Relaxed structures: SrMgAg2Zn2

Films of SrMgAg2Zn2 were cut with (10-10) or (11-20) faces. Each has the bulk's composition, and bare surfaces. The in-plane lattice was held at the bulk's, and all atoms relaxed.

SrMgAg2Zn2 (P-3m1), relaxed in PBEsol (VASP):
{"group": "P-3m1", "cell": {"a": 4.512, "c": 7.176}, "sites": [["Ag", "2d", "1/3", "2/3", 0.3131], ["Mg", "1b", 0, 0, 0.5], ["Sr", "1a", 0, 0, 0], ["Zn", "2d", "1/3", "2/3", 0.6946]]}

The (10-10) surface of SrMgAg2Zn2 (P-3m1), 11.7 Å film, relaxed in r2SCAN (VASP):
18
Lattice="4.54 0 0 0 7.2843 0 0 0 23.4192" pbc="T T F"
Zn 0 5.099 6.536
Ag 0 2.461 6.638
Sr 2.27 0.05 7.756
Mg 2.27 3.654 7.855
Ag 0 5.091 9.137
Zn 0 2.178 9.185
Zn 2.27 5.08 10.359
Ag 2.27 2.281 10.457
Sr 0 0 11.71
Mg 0 3.642 11.71
Ag 2.27 5.003 12.962
Zn 2.27 2.205 13.06
Zn 0 5.106 14.234
Ag 0 2.193 14.282
Mg 2.27 3.63 15.565
Sr 2.27 7.234 15.664
Ag 0 4.824 16.782
Zn 0 2.185 16.883

The (10-10) surface of SrMgAg2Zn2 (P-3m1), 11.7 Å film, relaxed in PBEsol (VASP):
18
Lattice="4.5123 0 0 0 7.1754 0 0 0 23.4192" pbc="T T F"
Zn 0 5.014 6.525
Ag 0 2.388 6.652
Sr 2.256 0.045 7.777
Mg 2.256 3.595 7.859
Ag 0 5.033 9.128
Zn 0 2.13 9.192
Zn 2.256 5.01 10.362
Ag 2.256 2.227 10.462
Sr 0 0 11.71
Mg 0 3.588 11.71
Ag 2.256 4.948 12.957
Zn 2.256 2.165 13.057
Zn 0 5.046 14.227
Ag 0 2.143 14.291
Mg 2.256 3.581 15.56
Sr 2.256 7.131 15.642
Ag 0 4.788 16.767
Zn 0 2.162 16.895

The (11-20) surface of SrMgAg2Zn2 (P-3m1), 9.0 Å film, relaxed in r2SCAN (VASP):
24
Lattice="7.2843 0 0 0 7.8636 0 0 0 19.7675" pbc="T T F"
Zn 2.33 1.329 6.501
Ag 4.929 1.291 6.533
Sr 0 3.932 6.539
Zn 4.954 6.535 6.501
Ag 2.355 6.572 6.533
Mg 3.642 3.932 6.578
Sr 0 0 8.64
Zn 5.088 2.639 8.747
Zn 2.196 5.225 8.747
Mg 3.642 0 8.84
Ag 2.203 2.626 8.785
Ag 5.081 5.238 8.785
Mg 3.642 3.932 10.928
Zn 2.196 1.293 11.021
Ag 5.081 1.306 10.982
Ag 2.203 6.557 10.982
Zn 5.088 6.57 11.021
Sr 0 3.932 11.127
Sr 0 0 13.228
Mg 3.642 0 13.19
Ag 2.355 2.64 13.235
Ag 4.929 5.223 13.235
Zn 4.954 2.603 13.266
Zn 2.33 5.261 13.266

The (11-20) surface of SrMgAg2Zn2 (P-3m1), 9.0 Å film, relaxed in PBEsol (VASP):
24
Lattice="7.1754 0 0 0 7.8155 0 0 0 19.7675" pbc="T T F"
Zn 2.286 1.307 6.5
Ag 4.88 1.297 6.55
Ag 2.295 6.518 6.55
Zn 4.89 6.508 6.5
Sr 0 3.908 6.572
Mg 3.588 3.908 6.581
Sr 0 0 8.645
Mg 3.588 0 8.834
Ag 2.159 2.606 8.776
Zn 5.012 2.619 8.764
Zn 2.163 5.196 8.764
Ag 5.016 5.209 8.776
Mg 3.588 3.908 10.934
Zn 2.163 1.289 11.004
Ag 5.016 1.302 10.991
Ag 2.159 6.514 10.991
Zn 5.012 6.527 11.004
Sr 0 3.908 11.123
Sr 0 0 13.195
Mg 3.588 0 13.187
Ag 2.295 2.61 13.218
Ag 4.88 5.205 13.218
Zn 4.89 2.6 13.268
Zn 2.286 5.215 13.268
